Computed properties of Zr6AlSn (Pm-3)

The starting structure is that of Nb3Sn (Pm-3n), with Nb replaced by Zr and half of the Sn replaced by Al in one ordered arrangement.

Structure relaxed by r2SCAN in the program VASP. Relaxed separately: PBEsol (VASP) and the machine-learned potential PET-OMat-S.

Computing times, on virtual CPUs of a shared Intel Xeon server
Method | k-points | One run
r2SCAN (VASP) | 6×6×6 | not given
r2SCAN (GPAW) | 6×6×6 | 5.4 min on 2 CPUs
PBEsol (VASP) | 6×6×6 | not given
rSCAN (GPAW) | 6×6×6 | 5.6 min on 2 CPUs
PET-OMat-S | n/a | under 1 s on 1 CPU
One run is the wall time to compute the 8-atom cell from scratch, at fixed geometry with those k-points, plus any analysis of its bands, orbitals and charges, which differs between methods.

The density of states is a broadened average over interpolated bands, and can be 20% or more from the value at the Fermi level itself.

The crystal is cubic (Pm-3). Its primitive cell in extended XYZ format, in Å:
8
Lattice="5.5908 0 0 0 5.5908 0 0 0 5.5908" pbc="T T T"
Al 0 0 0
Zr 1.377 0 2.795
Zr 4.214 0 2.795
Zr 0 2.795 1.377
Zr 0 2.795 4.214
Zr 2.795 4.214 0
Zr 2.795 1.377 0
Sn 2.795 2.795 2.795

Formation energy (eV/atom): r2SCAN gives −0.330, PBEsol gives −0.340, PET-OMat-S gives −0.306
Volume per atom (Å³): r2SCAN gives 21.84, PBEsol gives 21.11, PET-OMat-S gives 21.81
Bulk modulus (GPa): PET-OMat-S gives 93
Density of states within 0.4 eV of E_F (states/eV per atom): r2SCAN gives 1.16, PBEsol gives 1.21

It has no band gap in r2SCAN, and the states at the Fermi level are mainly Zr d.

At 0 K, PET-OMat-S finds no imaginary vibration in a supercell of 64 atoms.